Monoclinic Bi2In4SeTe8 from first principles

Bi2In4SeTe8 was modelled from Bi2Sb4SeTe8 (Cm; itself made from Sb2Te3 by substitution) by replacing Sb by In.

The geometry is from r2SCAN+D3(BJ) (VASP, 450 eV cutoff) under symmetry constraints. Single-point runs followed with LDA (GPAW). Values from PBE+D3(BJ) (VASP) and the machine-learned potential PET-OMat-S+D3(BJ) follow a separate relaxation.

Computing times, on virtual CPUs of a shared server
Method | k-points | One run
r2SCAN+D3(BJ) (VASP) | 6×6×3 | not given
r2SCAN+D3(BJ) (GPAW) | 6×6×3 | 66 min on 8 CPUs
PBE+D3(BJ) (VASP) | 6×6×3 | not given
LDA (GPAW) | 6×6×3 | 7 min on 6 CPUs
r2SCAN+rVV10 (VASP) | 6×6×3 | not given
PET-OMat-S+D3(BJ) | n/a | under 1 s on 1 CPU
One run is the wall time to compute the 15-atom cell from scratch, at fixed geometry with those k-points, plus any analysis of its bands, orbitals and charges, which differs between methods.

Spin-orbit coupling is left out of the properties listed below, though the crystal holds Bi and Te.

Monoclinic, Cm (No. 8), with a = 22.229 Å, b = 4.269 Å, c = 11.297 Å, β = 116.0°
Se 2a (0.8123, 0, 0.6544)
In 2a (0.6024, 0, 0.1932), 2a (0.7390, 0, 0.7898), 2a (0.2648, 0, 0.1968), 2a (0.0698, 0, 0.8113)
Te 2a (0.4808, 0, 0.6513), 2a (0.8527, 0, 0.3515), 2a (0.0044, 0, 0.9998), 2a (0.1465, 0, 0.6581), 2a (0.5274, 0, 0.3544), 2a (0.6620, 0, 0.0039), 2a (0.1884, 0, 0.3466), 2a (0.3187, 0, 0.9920)
Bi 2a (0.3991, 0, 0.8012), 2a (0.9317, 0, 0.1958)

Property | r2SCAN+D3(BJ) | PBE+D3(BJ) | PET-OMat-S+D3(BJ) | LDA
Band gap (eV) | 0.27 | 0.00 | n/a | 0.00
Formation energy (eV/atom) | −0.357 | −0.251 | −0.254 | n/a
Volume per atom (Å³) | 32.11 | 30.84 | 30.70 | n/a
Bulk modulus (GPa) | n/a | n/a | 36 | n/a

At 0 K, PET-OMat-S+D3(BJ) finds no imaginary vibration in a supercell of 60 atoms.